Relaxed structures: CdZn3O4

The amount of Al in CdZn3O4 was varied, by putting it in place of one Zn atom (site 1 of 3) in cells of 32 and 16 atoms. In each cell the atoms and the lattice relaxed.

Al substituting for Zn (site 1 of 3) in CdZn3O4 (P3m1), 8.33% Al, relaxed in PBE (VASP):
{"group": "P3m1", "cell": {"a": 6.677, "c": 11.109}, "sites": [["Al", "1a", 0, 0, 0.732], ["Cd", "1b", "1/3", "2/3", 0.9979], ["Cd", "3d", 0.3332, 0.1666, 0.9927], ["O", "1a", 0, 0, 0.0837], ["O", "1a", 0, 0, 0.5694], ["O", "1b", "1/3", "2/3", 0.3187], ["O", "1b", "1/3", "2/3", 0.7941], ["O", "3d", 0.0004, 0.5002, 0.5565], ["O", "3d", 0.3024, 0.1512, 0.7823], ["O", "3d", 0.3316, 0.1658, 0.3215], ["O", "3d", 0.5017, 0.0033, 0.0849], ["Zn", "1a", 0, 0, 0.2606], ["Zn", "1b", "1/3", "2/3", 0.497], ["Zn", "3d", 0.0053, 0.5026, 0.7352], ["Zn", "3d", 0.3361, 0.1681, 0.4992], ["Zn", "3d", 0.5005, 0.001, 0.2622]]}

Al substituting for Zn (site 1 of 3) in CdZn3O4 (P3m1), 16.7% Al, relaxed in PBE (VASP):
16
Lattice="1.6493 -2.8568 0 -3.2987 0 0 0 0 -22.8753" pbc="T T T"
Cd -1.649 -0.952 -22.767
O -1.649 -0.952 -20.556
Zn 0 -1.905 -19.876
O 0 -1.905 -17.891
Zn -1.649 -0.952 -17.218
O -1.649 -0.952 -15.231
Zn 0 -1.905 -14.562
O 0 -1.905 -12.592
Cd -1.649 -0.952 -11.526
O -1.649 -0.952 -8.503
Al 0 -1.905 -8.211
O 0 -1.905 -6.405
Zn -1.649 -0.952 -5.588
O -1.649 -0.952 -3.667
Zn 0 -1.905 -2.904
O 0 -1.905 -0.982
